Relaxed structures: NiGaSn

In NiGaSn, every Ni atom was replaced by Co or Cu. Each began in the structure of NiGaSn, and the atoms and the lattice relaxed within its symmetry.

NiGaSn (F-43m), relaxed in N12 (VASP):
{"group": "F-43m", "cell": {"a": 5.885}, "sites": [["Ga", "4c", 0.25, 0.25, 0.25], ["Ni", "4a", 0, 0, 0], ["Sn", "4d", 0.25, 0.25, 0.75]]}

NiGaSn (F-43m), relaxed in LDA (GPAW):
{"group": "F-43m", "cell": {"a": 5.826}, "sites": [["Ga", "4c", 0.25, 0.25, 0.25], ["Ni", "4a", 0, 0, 0], ["Sn", "4d", 0.25, 0.25, 0.75]]}

NiGaSn (F-43m), relaxed in rSCAN (VASP):
{"group": "F-43m", "cell": {"a": 5.905}, "sites": [["Ga", "4c", 0.25, 0.25, 0.25], ["Ni", "4a", 0, 0, 0], ["Sn", "4d", 0.25, 0.25, 0.75]]}

CoGaSn (F-43m), relaxed in N12 (VASP):
{"group": "F-43m", "cell": {"a": 5.841}, "sites": [["Co", "4a", 0, 0, 0], ["Ga", "4c", 0.25, 0.25, 0.25], ["Sn", "4d", 0.25, 0.25, 0.75]]}

CoGaSn (F-43m), relaxed in rSCAN (VASP):
{"group": "F-43m", "cell": {"a": 5.869}, "sites": [["Co", "4a", 0, 0, 0], ["Ga", "4c", 0.25, 0.25, 0.25], ["Sn", "4d", 0.25, 0.25, 0.75]]}

CuGaSn (F-43m), relaxed in PBEsol (VASP):
{"group": "F-43m", "cell": {"a": 6.081}, "sites": [["Cu", "4a", 0, 0, 0], ["Ga", "4c", 0.25, 0.25, 0.25], ["Sn", "4d", 0.25, 0.25, 0.75]]}

CuGaSn (F-43m), relaxed in N12 (VASP):
{"group": "F-43m", "cell": {"a": 6.087}, "sites": [["Cu", "4a", 0, 0, 0], ["Ga", "4c", 0.25, 0.25, 0.25], ["Sn", "4d", 0.25, 0.25, 0.75]]}

CuGaSn (F-43m), relaxed in LDA (GPAW):
{"group": "F-43m", "cell": {"a": 6.006}, "sites": [["Cu", "4a", 0, 0, 0], ["Ga", "4c", 0.25, 0.25, 0.25], ["Sn", "4d", 0.25, 0.25, 0.75]]}

CuGaSn (F-43m), relaxed in rSCAN (VASP):
{"group": "F-43m", "cell": {"a": 6.103}, "sites": [["Cu", "4a", 0, 0, 0], ["Ga", "4c", 0.25, 0.25, 0.25], ["Sn", "4d", 0.25, 0.25, 0.75]]}

CuGaSn (F-43m), held on the lattice of NiGaSn, relaxed in r2SCAN (VASP):
{"group": "F-43m", "cell": {"a": 5.913}, "sites": [["Cu", "4a", 0, 0, 0], ["Ga", "4c", 0.25, 0.25, 0.25], ["Sn", "4d", 0.25, 0.25, 0.75]]}

CuGaSn (F-43m), held on the lattice of NiGaSn, relaxed in PBEsol (VASP):
{"group": "F-43m", "cell": {"a": 5.895}, "sites": [["Cu", "4a", 0, 0, 0], ["Ga", "4c", 0.25, 0.25, 0.25], ["Sn", "4d", 0.25, 0.25, 0.75]]}

CuGaSn (F-43m), held on the lattice of NiGaSn, relaxed in N12 (VASP):
{"group": "F-43m", "cell": {"a": 5.885}, "sites": [["Cu", "4a", 0, 0, 0], ["Ga", "4c", 0.25, 0.25, 0.25], ["Sn", "4d", 0.25, 0.25, 0.75]]}

CuGaSn (F-43m), held on the lattice of NiGaSn, relaxed in LDA (GPAW):
{"group": "F-43m", "cell": {"a": 5.826}, "sites": [["Cu", "4a", 0, 0, 0], ["Ga", "4c", 0.25, 0.25, 0.25], ["Sn", "4d", 0.25, 0.25, 0.75]]}

CuGaSn (F-43m), held on the lattice of NiGaSn, relaxed in rSCAN (VASP):
{"group": "F-43m", "cell": {"a": 5.905}, "sites": [["Cu", "4a", 0, 0, 0], ["Ga", "4c", 0.25, 0.25, 0.25], ["Sn", "4d", 0.25, 0.25, 0.75]]}
